Crystal record: Tl3Al3P3SbAs2 (P31m)

This crystal was built from InAlPAs (P3m1; itself made from InP by substitution) by replacing In by Tl, then replacing 33.3% of the As by Sb in an ordered pattern.

We optimised the atoms and lattice with plane-wave PBEsol in VASP, keeping the symmetry. We then ran the hybrid HSE06+D3(BJ) (VASP) on the result. For comparison we relaxed it with the machine-learned potential PET-OMat-S+D3(BJ).

Computing times, on virtual CPUs of a shared server
Method | k-points | One run
PBEsol (VASP) | 4×4×4 | 1.9 min on 1 CPU
HSE06+D3(BJ) (VASP) | 2×2×2 | 6 min on 2 CPUs
PET-OMat-S+D3(BJ) | n/a | under 1 s on 1 CPU
One run is the wall time to compute the 12-atom cell from scratch, at fixed geometry with those k-points, plus any analysis of its bands, orbitals and charges, which differs between methods.

Spin-orbit coupling is left out of the properties listed below, though the crystal holds Tl. The formation energy's elemental references include orthorhombic P.

data_Tl3Al3P3SbAs2
_symmetry_space_group_name_H-M 'P31m'
_symmetry_Int_Tables_number 157
_cell_length_a 7.239
_cell_length_b 7.239
_cell_length_c 6.847
_cell_angle_alpha 90
_cell_angle_beta 90
_cell_angle_gamma 120
loop_
_atom_site_label
_atom_site_fract_x
_atom_site_fract_y
_atom_site_fract_z
Al1 0 0.6477 0.4899
P1 0 0.6614 0.144
Sb1 0 0 0.6092
As1 0.3333 0.6667 0.6073
Tl1 0 0 0.0223
Tl2 0.3333 0.6667 0.0012

Al has 2 As at 2.48, 1 P at 2.37 and 1 Sb at 2.68 Å.

At 0 K, PET-OMat-S+D3(BJ) finds no imaginary vibration in a supercell of 24 atoms. Its PBEsol energy of mixing from TlAlPAs and TlAlPSb in the P3m1 structure is −3 meV/atom.

Method | Band gap (eV) | Formation energy (eV/atom) | Volume per atom (Å³) | Bulk modulus (GPa)
PBEsol | 0.02 | −0.074 | 25.90 | n/a
HSE06+D3(BJ) | 0.64 | n/a | n/a | n/a
PET-OMat-S+D3(BJ) | n/a | −0.052 | 25.95 | 58

The PBEsol gap is so narrow that the bands may be crossed or inverted.